Crystal record: GdIr9Ge2 (I41/amd)

The starting structure is that of EuCo9Si2 (I41/amd), with Eu replaced by Gd, Si replaced by Ge, and Co replaced by Ir.

VASP relaxed the atoms and the lattice in PBE+U, with PBE PAW potentials (Ge_d, Gd, Ir), a 520 eV cutoff, Gaussian smearing of 0.1 eV, U = 6 eV on Gd f and 5×5×5 k-points along the computed cell's own vectors. The spins are collinear and spin–orbit coupling is left out, so no moment has an orbital part. An atom's moment is the part within a sphere round it, so the atoms' moments needn't add up to the cell's. In a test, a search of spin orders like the one below ended with antiparallel spins for three in four known antiferromagnets, and with parallel ones for seven in eight ferromagnets.

Computing times, on virtual CPUs of a shared Intel Xeon server
Method | k-points | Work | Runs | Total CPU time
PBE+U (VASP) | 5×5×5 | 1 cell of 24 atoms, relaxed | 4 | 8.6 h
A total includes any relaxation, mostly from another method's geometry, and further runs for band edges, spin states, other properties or references, whose cells and meshes can differ.

The PBE+U formation energy is against the pure elements, each relaxed by the same method, and has no fitted corrections. In a test on known compounds, such values lay typically 0.05 eV per atom from measured enthalpies, and over 0.18 in one case of ten. It doesn't show whether the crystal is stable against other compounds.

Property | Method and value
Net spin moment of the 24-atom cell | PBE+U gives 14.10 μB
Formation energy | PBE+U gives −0.140 eV/atom
Volume | PBE+U gives 16.16 Å³ per atom

In PBE+U the state given has parallel spins, and no gap or one of under 0.1 eV. Its spins started with sizes of 7 μB on Gd. The crystal was first relaxed from a start with parallel spins, and one other pattern of signs was then tried at that geometry. The first state is the one given. The other had antiparallel spins that cancel, and lay within 1 meV per atom of Gd of it, above or below. So small a difference leaves the true order open. The relaxation kept the symmetry of the atoms and their starting spins. Any distortions of under 0.02 Å were then averaged out.

The crystal is tetragonal, I41/amd (No. 141, origin choice 1), with a = 10.596 Å, c = 6.911 Å. These and the sites are of the conventional cell, and the computed one has 24 atoms.

Element | Site | Position | Spin moment in PBE+U (μB)
Ge | 8c | 0, 1/4, 0.1250 | 0.00
Gd | 4b | 0, 0, 1/2 | 6.88
Ir | 4a | 0, 0, 0 | −0.02
Ir | 32i | 0.2040, 0.1227, 0.1968 | −0.01